Relaxed structures from a DFT study of interstitial Mo in HfSiO4 (I41/amd)

They can include metastable forms and reference structures, such as a clean host or a free molecule. Learned potentials proposed many of the starting structures, and made any amorphous part.

A periodic cell (Hf16MoO64Si16, charge +3, atomic moments summing to 2.8 μB), relaxed in r2SCAN:
97
Lattice="6.5812 -6.5812 5.9708 6.5812 6.5812 5.9708 -6.5812 -6.5812 5.9708" pbc="T T T"
Mo 1.637 0.102 1.488
O -1.228 -1.743 2.632
O 1.221 -1.577 2.654
Si -0.04 -1.645 3.74
Hf 3.382 1.677 3.765
O 3.308 -0.449 4.091
O 3.323 -2.883 4.16
O 0.038 -2.865 4.791
O -0.042 -0.402 4.781
Hf 0.031 -4.944 5.194
Si 3.285 -1.633 5.224
O -2.051 -4.825 5.509
O 2.059 -4.956 5.64
O 4.461 -4.951 5.608
O 2.063 1.619 5.553
O 4.498 1.648 5.628
O -4.553 -5.04 5.958
O 2.063 -1.64 6.289
O 4.502 -1.62 6.295
Hf 6.371 4.75 6.63
Si 3.267 -4.946 6.724
Si -3.085 -4.805 6.699
Hf -0.006 -1.659 6.722
Hf 6.574 -1.632 6.717
Si 3.25 1.632 6.678
O -0.033 -6.159 7.115
O -0.015 -3.727 7.123
O 6.414 -3.695 7.081
O 6.593 0.405 7.107
O 6.61 2.812 7.103
O 6.239 -6.141 7.201
O -2.964 -6.141 7.718
O 3.308 -6.16 7.804
O -3.139 -3.695 7.838
O 3.289 -3.728 7.796
O 3.256 0.426 7.771
O 3.244 2.847 7.763
Hf 3.26 -8.227 8.221
Si 0.008 -4.945 8.194
Si 6.359 -4.804 8.22
Hf 3.281 -1.66 8.197
Si 6.597 1.6 8.191
Hf -3.097 -8.412 8.288
O -1.147 -8.282 8.633
O 1.24 -8.211 8.613
O 5.343 -1.664 8.632
O 7.78 -1.678 8.609
O -1.227 -1.62 8.624
O 1.212 -1.64 8.63
O 7.828 -5.04 8.96
O 5.366 1.63 9.227
O -1.186 -4.951 9.311
O 1.216 -4.956 9.279
O 7.795 1.624 9.285
O 5.326 -4.825 9.41
Hf 3.333 1.639 9.602
Si 0.066 -8.242 9.715
Hf 3.244 -4.944 9.724
Si 6.57 -1.668 9.699
Si -0.01 -1.633 9.694
Hf 9.844 1.594 9.72
O 3.233 -9.478 10.115
O 3.301 -7.029 10.114
O 3.236 -2.865 10.127
O 9.817 -2.879 10.114
O 3.316 -0.401 10.138
O 9.842 -0.446 10.112
O 0.039 -9.461 10.775
O 0.014 -7.028 10.778
O -0.048 -2.883 10.758
O 6.624 -2.897 10.774
O -0.032 -0.449 10.828
O 6.555 -0.447 10.776
Hf -0.108 -11.486 11.154
Si 3.286 -8.249 11.19
Hf 0.012 -4.987 11.17
Si 9.79 -1.661 11.175
Si 3.315 -1.645 11.179
Hf 6.523 -4.942 11.287
O 2.061 -4.958 11.605
O 4.49 -4.951 11.662
O 2.076 -8.26 12.28
O 4.512 -8.245 12.258
O 4.503 -1.743 12.287
O 11.003 -1.701 12.256
O 2.053 -1.577 12.264
O 8.616 -1.63 12.277
Si 3.259 -4.981 12.698
Hf 6.596 -1.646 12.668
O 6.6 -6.155 13.118
O 6.611 -3.734 13.127
O 3.263 -6.177 13.782
O 3.247 -3.77 13.787
Hf 3.282 -8.214 14.173
Si 6.605 -4.95 14.211
O 7.793 -4.962 15.336
O 5.357 -4.935 15.261

A periodic cell (Hf16MoO64Si16, charge +5, atomic moments summing to 0.9 μB), relaxed in r2SCAN:
97
Lattice="6.5812 -6.5812 5.9708 6.5812 6.5812 5.9708 -6.5812 -6.5812 5.9708" pbc="T T T"
O -1.21 -1.813 2.649
O 1.233 -1.83 2.584
Si 0.096 -1.835 3.7
Hf 3.35 1.534 3.845
O 3.249 -0.489 4.141
O 3.261 -2.904 4.153
O -0.119 -0.287 4.306
O 0.054 -2.84 4.914
Hf 0.018 -4.974 5.244
Si 3.245 -1.698 5.224
O -4.534 -5.106 5.6
O 4.559 -4.867 5.646
O 2.067 1.577 5.649
O 2.097 -5.014 5.674
O -2.074 -4.875 5.677
O 4.501 1.556 5.662
O 4.468 -1.702 6.29
O 2.029 -1.619 6.293
Hf 6.5 -1.612 6.564
Hf 6.64 4.722 6.61
Si -3.324 -5.042 6.664
Si 3.332 -4.884 6.704
Si 3.272 1.563 6.732
Hf 0.031 -1.737 6.821
O 6.78 -3.686 7.017
O -0.028 -6.184 7.102
O 6.547 2.752 7.1
O 6.455 -6.289 7.185
O 0.022 -3.76 7.177
O 6.618 0.348 7.168
O -3.694 -3.708 7.668
O 3.584 -6.177 7.759
O -3.279 -6.132 7.845
O 3.198 -3.739 7.835
O 3.304 0.378 7.816
O 3.269 2.786 7.8
Hf 3.184 -8.399 8.146
Hf -3.268 -8.258 8.202
Si -0.026 -5 8.212
Si 7.861 -3.663 8.178
Hf 3.295 -1.649 8.214
Si 6.582 1.577 8.236
O -1.222 -8.254 8.584
O 1.213 -8.184 8.596
Mo 5.433 -6.332 8.591
O -1.184 -1.683 8.633
O 5.384 -1.668 8.569
O 1.228 -1.646 8.637
O 7.802 -2.044 8.673
O 1.182 -5.065 9.3
O -1.245 -4.939 9.282
O 7.838 -4.741 9.341
O 7.799 1.647 9.31
O 5.37 1.651 9.315
O 5.216 -4.719 9.399
Si -0.019 -8.248 9.651
Si 0.03 -1.666 9.722
Si 6.494 -1.671 9.722
Hf 3.291 1.619 9.699
Hf 9.875 1.643 9.722
Hf 3.131 -4.796 9.833
O 3.52 -6.981 10.038
O 3.228 -9.43 10.107
O 9.935 -2.915 10.056
O 3.253 -2.814 10.141
O 9.88 -0.475 10.095
O 3.36 -0.417 10.103
O 0.001 -9.464 10.71
O -0.073 -7.038 10.746
O 0.054 -2.933 10.749
O 6.637 -0.431 10.721
O 6.492 -2.849 10.827
O -0.01 -0.482 10.817
Hf 0.008 -11.524 11.103
Si 3.328 -8.194 11.173
Hf -0.028 -5.002 11.201
Hf 6.567 -4.853 11.234
Si 9.898 -1.714 11.163
Si 3.307 -1.592 11.206
O 2.043 -4.93 11.647
O 4.483 -4.929 11.652
O 2.091 -8.096 12.241
O 8.666 -1.713 12.247
O 4.539 -8.242 12.283
O 11.099 -1.747 12.269
O 2.085 -1.612 12.268
O 4.514 -1.617 12.279
Si 3.279 -4.921 12.723
Hf 6.565 -1.656 12.68
O 6.562 -6.199 13.004
O 6.601 -3.75 13.099
O 3.262 -6.14 13.799
O 3.292 -3.719 13.791
Si 6.576 -5.007 14.138
Hf 3.419 -8.106 14.165
O 5.367 -5.015 15.231
O 7.79 -5.001 15.224

A periodic cell (Hf16MoO64Si16, charge +6), relaxed in r2SCAN:
97
Lattice="6.5812 -6.5812 5.9708 6.5812 6.5812 5.9708 -6.5812 -6.5812 5.9708" pbc="T T T"
O -1.3 -1.613 2.534
O 1.298 -1.75 2.718
Hf 3.378 1.557 3.833
O 3.381 -2.909 4.119
O 3.476 -0.468 4.093
Si 0.713 -1.723 4.194
O -0.091 -0.246 4.366
O -0.202 -2.841 4.861
Si 3.325 -1.677 5.138
Hf 0.009 -4.957 5.238
O -4.532 -5.089 5.607
O 1.719 -1.552 5.583
O 2.09 1.547 5.639
O 2.121 -4.995 5.697
O -2.075 -4.878 5.679
O 4.582 -4.879 5.654
O 4.518 1.563 5.676
O 4.305 -1.711 6.397
Hf 6.483 -1.595 6.569
Hf 6.631 4.73 6.626
Si -3.322 -5.036 6.668
Si 3.369 -4.896 6.726
Si 3.285 1.532 6.742
Hf -0.128 -1.755 6.844
O 6.759 -3.665 7.027
O -0.032 -6.172 7.104
O 6.555 2.782 7.129
O 6.554 -6.273 7.213
O 0.048 -3.75 7.169
O 6.633 0.365 7.177
O -3.7 -3.707 7.679
O 3.698 -6.198 7.776
O -3.267 -6.124 7.844
O 3.245 0.322 7.806
O 3.287 2.76 7.809
O 3.192 -3.746 7.86
Hf 3.191 -8.412 8.145
Hf -3.203 -8.256 8.172
Si -0.013 -4.992 8.212
Si 7.852 -3.667 8.177
Si 6.586 1.597 8.254
Hf 3.36 -1.669 8.361
O 1.239 -1.658 8.544
O -1.174 -8.268 8.552
O 1.232 -8.155 8.62
Mo 5.573 -6.397 8.647
O 5.414 -1.648 8.594
O 7.811 -2.049 8.688
O -1.192 -1.693 8.667
O 1.189 -5.089 9.303
O -1.229 -4.881 9.281
O 5.195 -4.787 9.32
O 7.818 -4.763 9.331
O 5.357 1.579 9.311
O 7.8 1.693 9.336
Si -0.009 -8.234 9.658
Si 0.079 -1.665 9.709
Si 6.529 -1.663 9.746
Hf 3.296 1.625 9.713
Hf 9.889 1.632 9.727
Hf 3.128 -4.86 9.838
O 9.91 -2.915 10.049
O 3.218 -9.439 10.113
O 3.463 -6.983 10.086
O 9.863 -0.474 10.104
O 3.344 -0.44 10.139
O 3.27 -2.842 10.182
O -0.035 -9.443 10.728
O 0.121 -2.924 10.747
O 6.678 -0.429 10.743
O -0.125 -7.03 10.761
O 6.488 -2.857 10.828
O 0.047 -0.479 10.808
Hf 0.019 -11.517 11.106
Si 3.273 -8.207 11.182
Hf -0.018 -4.983 11.214
Si 9.902 -1.721 11.162
Si 3.304 -1.616 11.248
Hf 6.599 -4.833 11.286
O 4.507 -4.942 11.646
O 2.055 -4.942 11.652
O 11.131 -1.778 12.209
O 4.46 -8.243 12.336
O 2.031 -8.116 12.25
O 8.684 -1.72 12.261
O 2.094 -1.63 12.32
O 4.536 -1.616 12.282
Si 3.296 -4.927 12.72
Hf 6.593 -1.639 12.692
O 6.568 -6.212 13.024
O 6.637 -3.757 13.113
O 3.26 -6.141 13.805
O 3.308 -3.722 13.782
Hf 3.377 -8.103 14.201
Si 6.59 -5.014 14.156
O 5.376 -5.026 15.237
O 7.8 -4.992 15.241

A periodic cell (Hf16MoO64Si16, charge -3, atomic moments summing to 0.8 μB), relaxed in r2SCAN:
97
Lattice="6.5812 -6.5812 5.9708 6.5812 6.5812 5.9708 -6.5812 -6.5812 5.9708" pbc="T T T"
O -1.219 -1.61 2.66
O 1.21 -1.626 2.661
Si -0.005 -1.652 3.74
Hf 3.254 1.656 3.755
O 3.264 -2.879 4.138
O 3.3 -0.433 4.177
O -0.025 -2.888 4.791
O 0.037 -0.465 4.842
Hf -0.005 -4.971 5.207
Si 3.278 -1.679 5.237
O 4.504 -4.969 5.629
O 2.07 -4.922 5.608
O -4.516 -4.889 5.666
O -2.085 -4.942 5.671
O 2.166 1.598 5.657
O 4.572 1.621 5.683
O 2.051 -1.681 6.276
O 4.523 -1.737 6.257
Si 3.278 -4.952 6.688
Si -3.311 -4.906 6.746
Hf 0.025 -1.655 6.735
Hf 6.582 -1.545 6.7
Hf 6.651 4.974 6.707
Si 3.35 1.617 6.754
O 6.816 0.575 7.005
O 0.033 -6.151 7.107
O 6.619 -6.117 7.118
O -0.039 -3.723 7.131
O 6.545 -3.685 7.137
O 6.573 2.936 7.138
O 3.231 -6.179 7.749
O -3.294 -3.668 7.801
O 3.283 -3.749 7.755
O 3.232 0.433 7.837
O 3.32 2.862 7.796
O -3.429 -6.055 7.89
Hf -3.276 -8.164 8.228
Hf 3.285 -8.236 8.207
Si -0.062 -4.955 8.183
Si 6.563 -4.899 8.221
Si 6.608 1.685 8.179
O 5.429 -0.882 8.296
Hf 3.431 -1.691 8.363
O 1.227 -8.246 8.625
O -1.256 -1.624 8.65
O 1.179 -1.605 8.573
O 7.708 -1.647 8.597
O -1.23 -8.283 8.697
O 5.291 -5.084 9.206
O 1.13 -4.973 9.272
O -1.275 -4.946 9.264
O 7.763 -4.934 9.318
O 5.375 1.668 9.254
O 7.806 1.691 9.273
Hf 3.187 -4.988 9.624
Si 6.289 -1.559 9.575
Si 0.018 -8.245 9.7
Si 0.005 -1.623 9.684
Hf 3.29 1.606 9.719
Hf 9.862 1.658 9.684
O 2.832 -2.897 10.002
O 3.313 -9.471 10.136
O 3.245 -7.053 10.093
O 9.879 -2.858 10.141
O 9.838 -0.426 10.119
O 3.189 -0.387 10.171
Mo 4.948 -3.178 10.457
O 6.661 -0.393 10.743
O 0.043 -9.449 10.787
O 0.01 -7.002 10.761
O -0.008 -2.843 10.765
O 0.032 -0.416 10.784
O 7.018 -2.948 10.952
Hf 0.007 -11.494 11.23
Si 3.304 -8.241 11.197
Hf 0.04 -4.898 11.175
Si 3.458 -1.64 11.248
Si 9.876 -1.634 11.213
Hf 6.685 -4.98 11.311
O 2.119 -4.915 11.57
O 4.563 -5.121 11.67
O 2.087 -8.215 12.273
O 4.514 -8.207 12.276
O 2.131 -1.663 12.3
O 8.707 -1.604 12.329
O 11.126 -1.625 12.257
O 4.462 -1.138 12.549
Hf 6.542 -1.679 12.583
Si 3.309 -4.929 12.679
O 6.634 -6.172 13.166
O 6.562 -3.738 13.189
O 3.248 -6.135 13.785
O 3.334 -3.705 13.753
Hf 3.204 -8.205 14.2
Si 6.585 -4.955 14.236
O 5.359 -4.977 15.292
O 7.796 -4.914 15.309

A periodic cell (Hf42MoO168Si42, charge +4, atomic moments summing to 1.8 μB), relaxed in r2SCAN:
253
Lattice="-13.1625 0 5.9708 -6.5812 -13.1625 0 3.2906 3.2906 14.927" pbc="T T T"
O -4.529 -8.048 0.401
Si -3.279 -4.907 0.749
O -6.714 -10.244 1.096
O -6.799 -12.707 1.201
O -9.854 -12.727 1.822
O -3.283 -3.68 1.809
O -3.273 -6.093 1.865
Si -6.742 -11.367 2.225
Si -6.579 -4.907 2.251
Hf -3.336 -1.633 2.252
O -1.185 -1.669 2.613
O -7.808 -8.223 2.666
O -5.375 -8.237 2.661
O -5.374 -1.63 2.657
O -11.95 -11.524 3.319
O -7.792 -4.925 3.332
O -5.358 -4.925 3.324
O -7.789 -11.426 3.406
Hf -9.906 -11.509 3.746
Si -6.587 -8.229 3.743
Hf -9.861 -4.971 3.738
Hf -3.286 -4.905 3.743
Si -6.592 -1.654 3.729
O -9.89 -9.458 4.145
O -3.275 -2.841 4.129
O -3.259 -0.418 4.135
O -9.882 -7.029 4.15
O -3.292 -7.001 4.162
O -9.884 -2.893 4.165
O -13.216 -9.47 4.813
O -6.543 -9.475 4.796
O -13.173 -7.04 4.796
O -6.584 -7.022 4.827
O -6.568 -2.863 4.814
O -6.593 -0.439 4.813
O 0.012 -0.361 4.775
Hf -13.149 -11.544 5.223
Si -9.874 -8.246 5.229
Hf -13.15 -4.999 5.194
Hf -6.57 -4.941 5.229
Si -9.803 -1.676 5.214
Si -3.252 -1.635 5.218
Hf -6.643 -11.493 5.334
O -15.243 -11.642 5.586
O -11.1 -11.533 5.642
O -11.09 -4.965 5.642
O -8.651 -4.965 5.645
O -4.494 -4.928 5.631
O -2.062 -4.915 5.623
O -8.678 -11.524 5.667
O -17.763 -11.62 5.867
Si -16.391 -10.712 6.189
O -11.105 -1.517 6.233
O -8.65 -8.259 6.299
O -11.093 -8.249 6.303
O -4.512 -8.236 6.303
O -15.231 -8.086 6.343
O -8.639 -1.721 6.339
O -4.469 -1.639 6.29
O -2.027 -1.642 6.28
Hf -13.355 -1.796 6.629
Si -9.896 -11.535 6.738
Hf -13.145 -8.237 6.729
Hf -6.581 -8.205 6.728
Si -9.869 -4.999 6.713
Si -3.276 -4.932 6.71
Hf -6.505 -1.663 6.702
O -13.205 -10.325 7.115
O -6.59 -10.297 7.146
O -13.147 -6.166 7.117
O -6.574 -6.15 7.136
O -13.138 -3.74 7.126
O -6.558 -3.721 7.129
O -6.574 0.403 7.142
O 0.007 0.445 7.14
Mo -11.369 0.199 7.35
O -16.37 -10.191 7.688
O -9.889 -10.319 7.806
O -9.864 -6.195 7.805
O -3.284 -6.151 7.787
O -9.886 -3.772 7.795
O -3.274 -3.718 7.791
O -3.292 0.411 7.805
O -9.653 0.263 7.952
Si -13.154 -11.532 8.206
Si -6.585 -11.509 8.236
Hf -9.868 -8.265 8.212
Hf -3.294 -8.224 8.2
Si -13.148 -4.968 8.209
Si -6.572 -4.934 8.215
Hf -3.236 -1.653 8.211
Hf -16.45 -8.121 8.268
Hf -9.609 -1.853 8.358
O -14.375 -8.223 8.634
O -11.946 -8.249 8.617
O -7.795 -8.226 8.62
O -5.359 -8.216 8.627
O -5.282 -1.651 8.624
O -1.18 -1.623 8.606
O -11.889 -1.432 8.574
O -7.67 -1.71 8.659
O -18.418 -11.597 8.897
O -14.36 -11.504 9.305
O -11.943 -11.518 9.287
O -14.364 -4.926 9.281
O -11.926 -4.949 9.277
O -7.794 -4.919 9.289
O -5.356 -4.939 9.294
O -1.22 1.647 9.302
O 1.215 1.656 9.3
Hf -16.342 -11.492 9.745
Si -13.155 -8.232 9.707
Si -6.58 -8.216 9.699
Hf -9.857 -5.019 9.727
Hf -3.295 -4.937 9.682
Si -6.45 -1.653 9.741
Si -13.15 -1.583 9.683
Si 0.029 -1.593 9.686
Hf -3.292 1.627 9.712
O -9.876 -9.465 10.117
O -16.457 -9.441 10.097
O -9.879 -7.044 10.119
O -3.257 -7.005 10.115
O -3.243 -2.874 10.123
O -3.256 -0.439 10.122
O -9.816 -2.896 10.158
O -9.809 -0.45 10.169
O -13.071 -2.82 10.717
O -13.16 -9.444 10.791
O -6.583 -9.43 10.783
O -13.152 -7.006 10.773
O -6.588 -7.004 10.784
O -6.505 -2.865 10.809
O -6.535 -0.424 10.787
O 0.022 -0.407 10.79
Si -9.89 -8.258 11.198
Si -16.458 -8.231 11.202
Si -3.26 -8.223 11.182
Hf -13.148 -4.929 11.163
Hf -6.561 -4.934 11.207
Si -9.834 -1.66 11.244
Si -3.258 -1.654 11.2
Hf -6.551 1.651 11.212
Hf -0.008 1.665 11.195
O -17.679 -11.513 11.532
O -15.248 -11.5 11.604
O -8.641 -4.965 11.608
O -2.013 -4.962 11.608
O -11.073 -4.946 11.597
O -4.469 -4.932 11.598
O -4.505 1.637 11.607
O -2.073 1.65 11.616
O 2.073 1.668 11.608
O -15.239 -8.24 12.272
O -11.101 -8.239 12.278
O -8.673 -8.236 12.273
O -4.502 -8.202 12.252
O -11.069 -1.657 12.282
O -8.62 -1.669 12.307
O -2.042 -1.656 12.28
O -4.474 -1.641 12.283
Si -16.488 -11.517 12.672
Hf -13.167 -8.216 12.677
Hf -6.634 -8.216 12.661
Si -9.861 -4.941 12.685
Si -3.249 -4.908 12.668
Hf -13.128 -1.637 12.682
Hf -6.548 -1.647 12.709
Hf 0.009 -1.626 12.686
Si -3.292 1.648 12.689
O -13.168 -10.29 13.112
O -6.606 -10.291 13.094
O -6.567 -6.155 13.102
O -13.162 -6.137 13.066
O -13.148 -3.697 13.051
O -6.574 -3.723 13.103
O -6.589 0.435 13.096
O -0.026 0.425 13.1
O -3.241 -6.13 13.748
O -9.898 0.427 13.746
O -16.486 -10.304 13.754
O -9.899 -10.299 13.767
O -9.873 -6.153 13.768
O -9.858 -3.723 13.762
O -3.275 -3.704 13.762
O -3.287 0.432 13.769
Hf -3.438 -8.148 14.082
Si -13.155 -4.914 14.121
Hf -9.89 -8.226 14.173
Si -6.581 -4.936 14.181
Hf -9.845 -1.651 14.193
Hf -3.281 -1.626 14.182
Si -6.597 1.647 14.177
Si -0.079 1.653 14.157
O -14.384 -8.181 14.595
O -11.952 -8.17 14.603
O -7.825 -8.226 14.589
O -5.411 -8.224 14.562
O -1.195 -1.669 14.588
O -11.921 -1.622 14.582
O -7.783 -1.65 14.61
O -5.352 -1.646 14.598
O -14.364 -4.906 15.216
O -11.946 -4.908 15.216
O 1.144 1.631 15.238
O -7.794 -4.944 15.264
O -5.367 -4.923 15.262
O -7.81 1.633 15.262
O -5.386 1.631 15.264
O -1.257 1.666 15.262
Si -13.17 -8.174 15.663
Si -6.619 -8.223 15.667
Hf -9.854 -4.943 15.655
Hf -3.324 -4.852 15.684
Si -6.566 -1.664 15.68
Hf -9.882 1.643 15.665
Hf -3.318 1.651 15.667
O -16.426 -9.443 16.086
O -9.878 -9.444 16.078
O -9.86 -7.007 16.077
O -9.875 -2.873 16.088
O -3.307 -2.831 16.096
O -9.861 -0.427 16.092
O -3.28 -0.41 16.09
O -13.161 -9.44 16.711
O -13.143 -2.819 16.727
O -13.168 -6.995 16.823
O -6.576 -7.016 16.753
O -6.571 -2.875 16.764
O -6.574 -0.45 16.765
Hf -13.158 -4.835 17.014
Si -9.855 -8.226 17.142
Hf -6.588 1.583 17.132
Hf -6.597 -4.939 17.174
Si -9.866 -1.652 17.162
O -11.141 -4.998 17.581
O -8.684 -4.957 17.575
O -4.524 1.635 17.583
O -8.644 1.657 17.598
O -11.085 -8.232 18.207
O -11.086 -1.667 18.242
O -15.225 -8.241 18.283
O -8.655 -1.656 18.251
Hf -13.101 -8.383 18.512
Si -9.906 -4.971 18.648
Si -9.876 1.664 18.651
O -13.16 -3.846 18.982
O -6.537 2.825 19.047
O -13.246 -6.418 19.741
O -9.911 0.422 19.724
O -9.899 2.868 19.768
Si -13.185 -4.815 20.245
O -11.937 -1.658 20.558

A periodic cell (Hf42MoO168Si42, charge +2, atomic moments summing to 1.8 μB), relaxed in r2SCAN:
253
Lattice="-13.1625 0 5.9708 -6.5812 -13.1625 0 3.2906 3.2906 14.927" pbc="T T T"
O -4.507 -8.24 0.343
Si -3.291 -4.924 0.743
O -6.71 -10.26 1.111
O -6.975 -12.715 1.211
O -9.873 -12.728 1.824
O -3.287 -6.138 1.824
O -3.302 -3.712 1.828
Si -6.785 -11.402 2.226
Si -6.583 -4.921 2.246
Hf -3.333 -1.646 2.245
O -5.366 -8.239 2.644
O -1.225 -1.705 2.646
O -7.799 -8.228 2.66
O -5.38 -1.634 2.658
O -11.951 -11.52 3.311
O -7.799 -4.93 3.325
O -5.365 -4.934 3.324
O -7.832 -11.403 3.417
Hf -9.912 -11.508 3.749
Si -6.576 -8.233 3.734
Hf -9.871 -4.948 3.732
Hf -3.293 -4.923 3.737
Si -6.595 -1.646 3.736
O -9.89 -9.448 4.146
O -9.875 -7.015 4.147
O -3.298 -7.003 4.143
O -9.886 -2.86 4.142
O -3.295 -2.854 4.144
O -3.277 -0.421 4.143
O -13.147 -9.453 4.805
O -6.533 -9.471 4.796
O -13.163 -7.025 4.807
O -6.579 -7.023 4.817
O -6.575 -2.861 4.815
O -6.595 -0.427 4.815
O -0.021 -0.4 4.778
Hf -13.125 -11.516 5.205
Si -9.874 -8.232 5.226
Hf -13.165 -4.974 5.207
Hf -6.576 -4.94 5.226
Si -9.843 -1.653 5.215
Si -3.275 -1.64 5.224
Hf -6.628 -11.516 5.295
O -15.204 -11.405 5.54
O -11.087 -11.524 5.644
O -11.091 -4.944 5.639
O -8.655 -4.946 5.638
O -4.503 -4.937 5.638
O -2.072 -4.933 5.636
O -8.666 -11.525 5.675
O -17.692 -11.617 5.929
O -15.237 -8.233 6.296
O -11.088 -8.236 6.308
O -8.649 -8.248 6.295
O -4.513 -8.211 6.313
O -8.645 -1.709 6.312
O -11.115 -1.633 6.269
O -4.491 -1.637 6.3
O -2.055 -1.643 6.297
Si -9.883 -11.528 6.742
Si -16.251 -11.403 6.73
Hf -13.158 -8.237 6.718
Hf -6.581 -8.216 6.724
Si -9.871 -4.972 6.712
Si -3.287 -4.936 6.719
Hf -13.321 -1.769 6.663
Hf -6.537 -1.656 6.713
O -13.17 -10.313 7.132
O -6.582 -10.309 7.135
O -13.164 -6.177 7.127
O -6.582 -6.154 7.131
O -13.164 -3.761 7.12
O -6.565 -3.724 7.129
O -6.583 0.426 7.132
O 0.006 0.431 7.133
Mo -11.518 0.103 7.464
O -9.48 0.445 7.745
O -16.327 -10.262 7.847
O -9.88 -10.308 7.808
O -9.87 -6.179 7.795
O -3.289 -6.151 7.802
O -9.87 -3.761 7.805
O -3.281 -3.719 7.797
O -3.292 0.417 7.808
Si -13.133 -11.524 8.217
Hf -16.447 -8.177 8.217
Hf -9.874 -8.243 8.211
Hf -3.294 -8.218 8.214
Si -13.163 -4.971 8.214
Si -6.575 -4.939 8.213
Hf -3.26 -1.653 8.216
Si 0.001 1.642 8.226
Hf -9.711 -1.769 8.265
O -14.38 -8.223 8.627
O -11.947 -8.24 8.623
O -7.796 -8.233 8.619
O -5.363 -8.226 8.629
O -7.713 -1.681 8.632
O -5.315 -1.644 8.625
O -1.195 -1.647 8.62
O -11.918 -1.634 8.659
O -18.506 -11.617 8.999
O -14.331 -11.499 9.331
O -11.923 -11.525 9.292
O -14.379 -4.942 9.289
O -11.943 -4.946 9.286
O -7.796 -4.935 9.289
O -5.361 -4.942 9.293
O -1.217 1.64 9.295
O 1.217 1.647 9.297
Hf -16.351 -11.471 9.747
Si -13.161 -8.231 9.704
Si -6.584 -8.228 9.703
Hf -9.866 -4.973 9.715
Hf -3.287 -4.931 9.702
Si -13.19 -1.652 9.713
Si -6.507 -1.651 9.722
Si 0.018 -1.646 9.703
Hf -3.283 1.636 9.714
O -9.873 -9.452 10.118
O -16.468 -9.434 10.134
O -9.876 -7.022 10.114
O -3.261 -7.009 10.132
O -9.82 -2.87 10.131
O -3.275 -2.864 10.118
O -9.844 -0.426 10.084
O -3.27 -0.433 10.123
O -13.161 -9.444 10.788
O -6.585 -9.443 10.784
O -13.162 -7.012 10.781
O -6.587 -7.013 10.784
O -13.148 -2.859 10.786
O -6.543 -2.864 10.796
O -6.551 -0.426 10.786
O 0.014 -0.43 10.78
Si -16.461 -8.207 11.206
Si -9.885 -8.237 11.193
Si -3.264 -8.226 11.206
Hf -13.161 -4.947 11.196
Hf -6.578 -4.937 11.198
Si -9.856 -1.63 11.195
Si -3.278 -1.649 11.2
Hf -6.552 1.648 11.214
Hf -0.008 1.643 11.197
O -17.677 -11.52 11.547
O -15.249 -11.503 11.611
O -11.085 -4.935 11.6
O -8.653 -4.948 11.606
O -4.504 -4.932 11.608
O -2.069 -4.922 11.603
O -4.503 1.642 11.61
O -2.076 1.648 11.613
O 2.068 1.666 11.61
O -15.242 -8.219 12.277
O -11.099 -8.228 12.271
O -8.67 -8.227 12.273
O -4.5 -8.219 12.274
O -11.087 -1.629 12.253
O -8.645 -1.622 12.274
O -4.495 -1.644 12.28
O -2.065 -1.649 12.282
Si -16.486 -11.511 12.681
Hf -13.168 -8.225 12.682
Hf -6.618 -8.22 12.67
Si -9.871 -4.933 12.685
Si -3.285 -4.917 12.678
Hf -13.15 -1.66 12.697
Hf 0 -1.652 12.687
Hf -6.568 -1.647 12.696
Si -3.292 1.648 12.692
O -13.17 -10.301 13.103
O -6.608 -10.297 13.1
O -13.163 -6.152 13.097
O -6.585 -6.15 13.098
O -13.155 -3.721 13.099
O -6.587 -3.717 13.101
O -6.589 0.431 13.101
O -0.034 0.426 13.09
O -16.488 -10.295 13.758
O -9.891 -10.297 13.765
O -9.879 -6.147 13.765
O -3.278 -6.144 13.751
O -9.87 -3.711 13.758
O -3.284 -3.713 13.772
O -9.899 0.435 13.755
O -3.3 0.432 13.77
Hf -3.397 -8.18 14.138
Hf -9.887 -8.222 14.17
Si -13.159 -4.938 14.179
Si -6.585 -4.933 14.179
Hf -9.861 -1.643 14.178
Hf -3.288 -1.631 14.18
Si -6.598 1.645 14.182
Si -0.072 1.641 14.164
O -14.386 -8.232 14.586
O -11.951 -8.228 14.589
O -7.825 -8.228 14.589
O -5.417 -8.203 14.553
O -11.933 -1.646 14.586
O -7.795 -1.642 14.595
O -5.362 -1.643 14.596
O -1.217 -1.643 14.594
O -14.374 -4.938 15.261
O -11.945 -4.937 15.261
O -7.798 -4.936 15.261
O -5.367 -4.923 15.257
O -7.814 1.645 15.262
O -5.386 1.645 15.267
O 1.134 1.613 15.253
O -1.265 1.652 15.26
Si -13.169 -8.231 15.656
Si -6.616 -8.224 15.666
Hf -9.871 -4.931 15.666
Hf -3.299 -4.883 15.667
Si -6.579 -1.646 15.674
Hf -9.88 1.648 15.675
Hf -3.319 1.649 15.673
O -16.43 -9.442 16.099
O -9.874 -9.445 16.075
O -9.865 -7.005 16.074
O -9.869 -2.858 16.08
O -3.291 -2.846 16.092
O -9.869 -0.422 16.088
O -3.296 -0.418 16.092
O -13.166 -7.02 16.749
O -13.172 -9.442 16.75
O -6.578 -7.013 16.75
O -13.153 -2.863 16.752
O -6.58 -2.86 16.757
O -6.586 -0.429 16.756
Si -9.864 -8.225 17.14
Hf -13.165 -4.926 17.157
Hf -6.587 -4.931 17.164
Si -9.871 -1.645 17.162
Hf -6.591 1.632 17.159
O -11.096 -4.954 17.582
O -8.658 -4.937 17.571
O -4.525 1.648 17.589
O -8.655 1.66 17.6
O -11.081 -8.232 18.208
O -11.087 -1.659 18.243
O -8.657 -1.646 18.248
O -15.234 -8.235 18.31
Hf -13.119 -8.225 18.588
Si -9.872 -4.948 18.651
Si -9.883 1.659 18.661
O -13.211 -6.182 19.087
O -13.165 -3.733 19.067
O -6.559 2.89 19.107
O -9.921 0.419 19.722
O -9.898 2.864 19.771
Si -13.17 -4.944 20.149
O -11.945 -1.641 20.562
